Computed properties of TaCu (C2/m)

The starting structure is that of AlCu (P-1), with Al replaced by Ta.

How was it computed?
PBEsol: plane-wave DFT (GPAW), gave the structure
PET-OMat-S: machine-learned potential, relaxed for itself

Computing times, on virtual CPUs of a shared server
Method | k-points | One run
PBEsol (GPAW) | 8×8×8 | 5.4 min on 8 CPUs
PET-OMat-S | n/a | under 1 s on 1 CPU
One run is the wall time to compute the 10-atom cell from scratch, at fixed geometry with those k-points, plus any analysis of its bands, orbitals and charges, which differs between methods.

The density of states is a broadened average over interpolated bands, and can be 20% or more from the value at the Fermi level itself. The k-mesh alone can make changes of about 3% in the density of states, so its trend here is hardly resolved.

What does the calculation predict?
Method | Formation energy (eV/atom) | Volume per atom (Å³) | Bulk modulus (GPa) | Density of states at E_F (states/eV per atom)
PBEsol | 0.251 | 14.97 | n/a | 0.76
PET-OMat-S | 0.245 | 15.39 | 180 | n/a

It has no band gap in PBEsol, and the states at the Fermi level are mainly Ta d and Cu d.

What is known of its stability?
At 0 K, PET-OMat-S finds no imaginary vibration in a supercell of 80 atoms. In PBEsol it is unstable against its elements.

Where are the atoms?
Monoclinic, C2/m (No. 12), with a = 12.479 Å, b = 4.142 Å, c = 6.661 Å, β = 119.6°
Cu 2a (0, 0, 0), 4i (0.2741, 0, 0.210), 4i (0.1133, 0, 0.797)
Ta 2d (0, 1/2, 1/2), 4i (0.1535, 0, 0.447), 4i (0.6345, 0, 0.087)